Relaxed structures: SrNbSbS6

A uniaxial stress strained SrNbSbS6 along [0001]. Positive strain is tensile. Indices refer to the conventional cell of the ordered crystal (P312). The atoms and the rest of the lattice relaxed, so that the only stress is the imposed one.

SrNbSbS6 (P312), -3% uniaxial strain along [0001], relaxed in LDA:
{"group": "P312", "cell": {"a": 6.449, "c": 5.91}, "sites": [["Nb", "1f", "2/3", "1/3", 0.5], ["S", "6l", 0.3428, 0.0601, 0.2571], ["Sb", "1b", 0, 0, 0.5], ["Sr", "1c", "1/3", "2/3", 0]]}

SrNbSbS6 (P312), -1.5% uniaxial strain along [0001], relaxed in LDA:
{"group": "P312", "cell": {"a": 6.427, "c": 6.001}, "sites": [["Nb", "1f", "2/3", "1/3", 0.5], ["S", "6l", 0.3426, 0.0587, 0.2602], ["Sb", "1b", 0, 0, 0.5], ["Sr", "1c", "1/3", "2/3", 0]]}

SrNbSbS6 (P312), +1.5% uniaxial strain along [0001], relaxed in LDA:
{"group": "P312", "cell": {"a": 6.387, "c": 6.184}, "sites": [["Nb", "1f", "2/3", "1/3", 0.5], ["S", "6l", 0.3425, 0.0559, 0.2662], ["Sb", "1b", 0, 0, 0.5], ["Sr", "1c", "1/3", "2/3", 0]]}

SrNbSbS6 (P312), +3% uniaxial strain along [0001], relaxed in LDA:
{"group": "P312", "cell": {"a": 6.367, "c": 6.276}, "sites": [["Nb", "1f", "2/3", "1/3", 0.5], ["S", "6l", 0.3424, 0.0542, 0.2693], ["Sb", "1b", 0, 0, 0.5], ["Sr", "1c", "1/3", "2/3", 0]]}

SrNbSbS6 (P312), +3% uniaxial strain along [0001], other dimensions held, relaxed in LDA:
{"group": "P312", "cell": {"a": 6.407, "c": 6.276}, "sites": [["Nb", "1f", "2/3", "1/3", 0.5], ["S", "6l", 0.3427, 0.055, 0.27], ["Sb", "1b", 0, 0, 0.5], ["Sr", "1c", "1/3", "2/3", 0]]}
